Monoclinic Bi4AlGa3O12 from first principles

This crystal was modelled from BiGaO3 (Pcca) by replacing 25% of the Ga by Al in an ordered pattern.

Structure relaxed by r2SCAN in the program VASP. Also run on that structure: the hybrid HSE06 (VASP). Relaxed separately: PBEsol (VASP).

Computing times, on virtual CPUs of a shared Intel Xeon server
Method | k-points | One run
r2SCAN (VASP) | 4×4×2 | 4.7 min on 4 CPUs
PBEsol (VASP) | 4×4×2 | 3.2 min on 2 CPUs
mBEEF (VASP) | 4×4×2 | 14 min on 2 CPUs
DSH (VASP) | 2×2×1 | 5.7 min on 6 CPUs
HSE06 (VASP) | 2×2×1 | 3.9 min on 6 CPUs
One run is the wall time to compute the 20-atom cell from scratch, at fixed geometry with those k-points, plus any analysis of its bands, orbitals and charges, which differs between methods. One run of DSH (VASP) leaves out the run for its permittivity.

Spin-orbit coupling is left out of the properties listed below, though the crystal holds Bi. A review of the runs doubts the band gap from DSH (VASP), as the k-points may have missed a band edge, or a crossing of bands.

The crystal is monoclinic (P2). Its primitive cell in POSCAR format:
Bi4AlGa3O12
1.0
5.4173 0.0169 0
0.016 5.1283 0
0 0 9.9511
O Al Ga Bi
12 1 3 4
Direct
0.5073 0.3725 0.2535
0.5006 0.6394 0.7496
0.9927 0.6275 0.2535
0.9994 0.3606 0.7496
0.5958 0.2315 0.9497
0.4028 0.7693 0.0538
0.9042 0.7685 0.9497
0.0972 0.2307 0.0538
0.1002 0.7705 0.5505
0.8952 0.237 0.4429
0.3998 0.2295 0.5505
0.6048 0.763 0.4429
0.75 0.5 0.3558
0.25 0.5 0.6429
0.25 0.5 0.1452
0.75 0.5 0.859
0.75 0 0.1134
0.25 0 0.8894
0.25 0 0.3873
0.75 0 0.6069

At 0 K, the machine-learned potential SevenNet-0 finds no imaginary vibration in a supercell of 80 atoms.

Property | Method and value
Band gap (eV) | r2SCAN gives 2.47, HSE06 gives 3.23, PBEsol gives 1.93
Formation energy (eV/atom) | r2SCAN gives −1.862, PBEsol gives −1.764
Volume per atom (Å³) | r2SCAN gives 13.82, PBEsol gives 13.67
Harmonic-mean electron mass (m_e) | r2SCAN gives 0.364, PBEsol gives 0.344

In r2SCAN the gap is indirect; the valence edge is mainly O p; the conduction edge is mainly Bi p and O s.